Crystal record: CaZnSi2 (R-3m)

This crystal was modelled from CaZnGa2 (R-3m) by replacing Ga by Si.

How was it computed?
r2SCAN: meta-GGA DFT (our DFT code), gave the structure
HSE06: hybrid DFT (our DFT code), relaxed for itself

Computing times, on virtual CPUs of a shared AMD EPYC server
Method | k-points | One run
r2SCAN (our DFT code) | 11×11×11 | 36 s on 1 CPU
r2SCAN+D3(BJ)+SOC (our DFT code) | 11×11×11 | 54 s on 1 CPU
r2SCAN-L (VASP) | 11×11×11 | not given
HSE06 (our DFT code) | 9×9×9 | 28 s on 4 CPUs
One run is the wall time to compute the 4-atom cell from scratch, at fixed geometry with those k-points, plus any analysis of its bands, orbitals and charges, which differs between methods.

A machine-learned potential finds that this structure, once disturbed, distorts and gains at least 76 meV per atom. The plasma energy is the unscreened one, from the bands' slopes on the Fermi surface, which was sampled on a fine grid of its own, and not on the k-mesh. It is not the plasmon's energy, which is shifted by transitions between bands. Among metals that have been measured, Drude fits to optical data mostly come within 10% of such values for simple and noble metals. They are up to about 40% lower for transition metals and their compounds, and lower still for strongly correlated ones. The mean over directions is a root mean square, and can be far from the value in any one direction: here the values in the basal plane and along c differ by a factor of up to 2.2. The product ρλ of resistivity and mean free path follows from the Fermi surface alone, which was sampled on a fine grid of its own, and not on the k-mesh. It assumes one mean free path λ for all electrons, and gives neither ρ nor λ by itself. The smaller it is, the less resistivity a thin film's or wire's surfaces add. As a guide to real films it is rough: among metals that have been measured, fits to resistivity against thickness match it for some, and are larger for most, at times tenfold. The mean over directions is a harmonic one, and can be far from the value in any one direction: here the values in the basal plane and along c differ by a factor of up to 3.5. HSE06 tends to make a metal's bands too wide and its moments too large, so a GGA is often nearer to measurement.

What does the calculation predict?
Method | Formation energy (eV/atom) | Volume per atom (Å³) | Drude plasma energy (mean over directions), in eV | Resistivity times mean free path, ρλ (mean over directions), in 10⁻¹⁶ Ω m²
r2SCAN | −0.098 | 19.65 | 6.41 | 11.4
HSE06 | −0.025 | 20.20 | n/a | n/a

It has no band gap in r2SCAN, and the states at the Fermi level are mainly Si p. It has none in HSE06 either.

What is known of its stability?
At 0 K, PBEsol in our DFT code finds it unstable against strain.

Where are the atoms?
data_CaZnSi2
_symmetry_space_group_name_H-M 'R-3m'
_symmetry_Int_Tables_number 166
_cell_length_a 4.197
_cell_length_b 4.197
_cell_length_c 15.464
_cell_angle_alpha 90
_cell_angle_beta 90
_cell_angle_gamma 120
loop_
_atom_site_label
_atom_site_fract_x
_atom_site_fract_y
_atom_site_fract_z
Ca1 0 0 0
Zn1 0 0 0.5
Si1 0 0 0.2069